Relaxed structures: Cu2Al3

The amount of Sn in Cu2Al3 was varied, by putting it in place of one Al atom (11-fold site) in cells of 30, 15 and 10 atoms. In each cell the atoms and the lattice relaxed.

Sn substituting for Al (11-fold site) in Cu2Al3 (P-3m1), 5.56% Sn, relaxed in PBE (GPAW):
{"group": "P31m", "cell": {"a": 7.221, "c": 10.258}, "sites": [["Al", "1a", 0, 0, 0.6743], ["Al", "2b", "1/3", "2/3", 0.1764], ["Al", "2b", "1/3", "2/3", 0.6764], ["Al", "3c", 0, 0.3337, 0.8239], ["Al", "3c", 0, 0.3466, 0.3277], ["Al", "3c", 0, 0.666, 0.5025], ["Al", "3c", 0, 0.6701, 0.9907], ["Cu", "1a", 0, 0, 0.4323], ["Cu", "1a", 0, 0, 0.9072], ["Cu", "2b", "1/3", "2/3", 0.4207], ["Cu", "2b", "1/3", "2/3", 0.9212], ["Cu", "3c", 0, 0.3334, 0.5815], ["Cu", "3c", 0, 0.3467, 0.0796], ["Sn", "1a", 0, 0, 0.1787]]}

Sn substituting for Al (11-fold site) in Cu2Al3 (P-3m1), 11.1% Sn, relaxed in PBE (GPAW):
15
Lattice="4.1895 0 5.2013 -2.0948 3.6282 5.2013 -2.0948 -3.6282 5.2013" pbc="T T T"
Al -0.024 -0.026 5.129
Cu 0.075 -2.487 6.042
Cu 1.998 1.178 6.042
Cu -2.073 1.308 6.042
Al 2.095 -1.209 6.977
Sn -2.095 -1.209 7.079
Al 0 2.419 7.091
Al 0.075 -2.46 8.603
Al 2.022 1.165 8.603
Al -2.096 1.295 8.603
Cu 2.095 -1.209 9.42
Cu 0 2.419 9.589
Cu -2.095 -1.209 9.745
Al 2.085 -3.595 10.33
Al 0.034 -0.008 10.33

Sn substituting for Al (11-fold site) in Cu2Al3 (P-3m1), 16.7% Sn, relaxed in PBE (GPAW):
10
Lattice="4.1747 0 0 -2.0874 3.6154 0 0 0 10.7298" pbc="T T T"
Cu 2.087 1.205 0.722
Sn 0 2.41 1.944
Al 2.087 1.205 3.659
Cu 0 2.41 4.679
Al 0 0 5.44
Cu 2.087 1.205 6.299
Al 0 2.41 7.256
Al 2.087 1.205 8.811
Cu 0 2.41 9.724
Al 0 0 10.481
